Relaxed structures: PbS2

Films of PbS2 with (100) faces were cut to different thicknesses. Each has the bulk's composition, and bare surfaces. The in-plane lattice was held at the bulk's, and all atoms relaxed.

The (100) surface of PbS2 (I4/mcm), 6.1 Å film, relaxed in PBEsol (Quantum ESPRESSO):
12
Lattice="6.0719 0 0 0 7.4638 0 0 0 17.5054" pbc="T T F"
S 0.875 0 6.471
S 5.197 3.732 6.471
Pb 3.036 1.866 7.439
Pb 3.036 5.598 7.439
S 5.455 0 7.898
S 0.617 3.732 7.898
S 2.419 0 9.608
S 3.653 3.732 9.608
Pb 0 1.866 10.067
Pb 0 5.598 10.067
S 3.911 0 11.035
S 2.161 3.732 11.035

The (100) surface of PbS2 (I4/mcm), 9.1 Å film, relaxed in PBEsol (Quantum ESPRESSO):
18
Lattice="6.0719 0 0 0 7.4638 0 0 0 20.5373" pbc="T T F"
S 0.8 0 6.651
S 5.272 3.732 6.651
Pb 3.036 1.866 7.343
Pb 3.036 5.598 7.343
S 5.3 0 7.993
S 0.772 3.732 7.993
S 2.37 0 9.458
S 3.702 3.732 9.458
Pb 0 1.866 10.269
Pb 0 5.598 10.269
S 3.702 0 11.079
S 2.37 3.732 11.079
S 0.772 0 12.544
S 5.3 3.732 12.544
Pb 3.036 1.866 13.194
Pb 3.036 5.598 13.194
S 5.272 0 13.886
S 0.8 3.732 13.886

The (100) surface of PbS2 (I4/mcm), 12.1 Å film, relaxed in PBEsol (Quantum ESPRESSO):
24
Lattice="6.0719 0 0 0 7.4638 0 0 0 23.5691" pbc="T T F"
S 0.826 0 6.601
S 5.246 3.732 6.601
Pb 3.036 1.866 7.372
Pb 3.036 5.598 7.372
S 5.335 0 7.956
S 0.737 3.732 7.956
S 2.382 0 9.52
S 3.689 3.732 9.52
Pb 0 1.866 10.211
Pb 0 5.598 10.211
S 3.793 0 11.054
S 2.279 3.732 11.054
S 0.757 0 12.515
S 5.315 3.732 12.515
Pb 3.036 1.866 13.358
Pb 3.036 5.598 13.358
S 5.418 0 14.049
S 0.653 3.732 14.049
S 2.299 0 15.613
S 3.773 3.732 15.613
Pb 0 1.866 16.197
Pb 0 5.598 16.197
S 3.862 0 16.968
S 2.21 3.732 16.968
